Relaxed structures: LaGa2

One point defect at a time was put into LaGa2: Ga vacancy; O interstitial; N interstitial. The perfect cell has 24 atoms. Its lattice was held, and the atoms relaxed.

A neutral Ga vacancy in LaGa2 (P6/mmm), 24-atom cell, relaxed in PBEsol (VASP):
{"group": "P-6m2", "cell": {"a": 8.546, "c": 8.759}, "sites": [["Ga", "1b", 0, 0, 0.5], ["Ga", "1e", "2/3", "1/3", 0], ["Ga", "1f", "2/3", "1/3", 0.5], ["Ga", "3j", 0.0028, 0.5014, 0], ["Ga", "3j", 0.1623, 0.3246, 0], ["Ga", "3k", 0.1661, 0.3323, 0.5], ["Ga", "3k", 0.5005, 0.001, 0.5], ["La", "2h", "1/3", "2/3", 0.252], ["La", "6n", 0.3341, 0.167, 0.2479]]}

A neutral O interstitial in LaGa2 (P6/mmm), 24-atom cell, relaxed in PBEsol (VASP):
{"group": "P-6m2", "cell": {"a": 8.546, "c": 8.759}, "sites": [["Ga", "2g", 0, 0, 0.2915], ["Ga", "2h", "1/3", "2/3", 0.2532], ["Ga", "6n", 0.0008, 0.5004, 0.2325], ["Ga", "6n", 0.3397, 0.1699, 0.2722], ["La", "1e", "2/3", "1/3", 0], ["La", "1f", "2/3", "1/3", 0.5], ["La", "3j", 0.1554, 0.3109, 0], ["La", "3k", 0.1722, 0.3445, 0.5], ["O", "1a", 0, 0, 0]]}

A neutral N interstitial in LaGa2 (P6/mmm), 24-atom cell, relaxed in PBEsol (VASP):
{"group": "Amm2", "cell": {"a": 8.759, "b": 8.546, "c": 14.803}, "sites": [["Ga", "4c", 0.2327, 0, 0.332], ["Ga", "4c", 0.2477, 0, 0.8319], ["Ga", "4c", 0.2624, 0, 0.1653], ["Ga", "4c", 0.2781, 0, 0.6623], ["Ga", "8f", 0.2324, 0.2499, 0.5819], ["Ga", "8f", 0.2776, 0.2456, 0.4167], ["La", "2a", 0, 0, 0.4985], ["La", "2a", 0, 0, 0.9914], ["La", "2b", 0.5, 0, 0.0017], ["La", "2b", 0.5, 0, 0.4984], ["La", "4d", 0, 0.2394, 0.7521], ["La", "4e", 0.5, 0.2452, 0.2471], ["N", "2a", 0, 0, 0.8318]]}
